Relaxed structures: W2S3Se

Biaxial strain was applied to W2S3Se in the (0001) plane. Positive strain is tensile. The atoms and the rest of the lattice relaxed, so that the only stress is the imposed one.

W2S3Se (P3m1), -1% biaxial strain in the (0001) plane, relaxed in PBE+D3(BJ):
{"group": "P3m1", "cell": {"a": 3.152, "c": 12.341}, "sites": [["S", "1a", 0, 0, 0.116], ["S", "1c", "2/3", "1/3", 0.6248], ["S", "1c", "2/3", "1/3", 0.8802], ["Se", "1a", 0, 0, 0.3839], ["W", "1a", 0, 0, 0.7524], ["W", "1c", "2/3", "1/3", 0.2427]]}

W2S3Se (P3m1), -0.5% biaxial strain in the (0001) plane, relaxed in PBE+D3(BJ):
{"group": "P3m1", "cell": {"a": 3.168, "c": 12.32}, "sites": [["S", "1a", 0, 0, 0.1162], ["S", "1c", "2/3", "1/3", 0.6251], ["S", "1c", "2/3", "1/3", 0.8799], ["Se", "1a", 0, 0, 0.3837], ["W", "1a", 0, 0, 0.7524], ["W", "1c", "2/3", "1/3", 0.2427]]}

W2S3Se (P3m1), +0.5% biaxial strain in the (0001) plane, relaxed in PBE+D3(BJ):
{"group": "P3m1", "cell": {"a": 3.2, "c": 12.278}, "sites": [["S", "1a", 0, 0, 0.1168], ["S", "1c", "2/3", "1/3", 0.6255], ["S", "1c", "2/3", "1/3", 0.8794], ["Se", "1a", 0, 0, 0.3832], ["W", "1a", 0, 0, 0.7524], ["W", "1c", "2/3", "1/3", 0.2427]]}

W2S3Se (P3m1), +1% biaxial strain in the (0001) plane, relaxed in PBE+D3(BJ):
{"group": "P3m1", "cell": {"a": 3.216, "c": 12.258}, "sites": [["S", "1a", 0, 0, 0.117], ["S", "1c", "2/3", "1/3", 0.6258], ["S", "1c", "2/3", "1/3", 0.8792], ["Se", "1a", 0, 0, 0.3829], ["W", "1a", 0, 0, 0.7524], ["W", "1c", "2/3", "1/3", 0.2427]]}

W2S3Se (P3m1), +1% biaxial strain in the (0001) plane, other dimensions held, relaxed in PBE+D3(BJ):
{"group": "P3m1", "cell": {"a": 3.216, "c": 12.299}, "sites": [["S", "1a", 0, 0, 0.1174], ["S", "1c", "2/3", "1/3", 0.6261], ["S", "1c", "2/3", "1/3", 0.8788], ["Se", "1a", 0, 0, 0.3825], ["W", "1a", 0, 0, 0.7524], ["W", "1c", "2/3", "1/3", 0.2427]]}
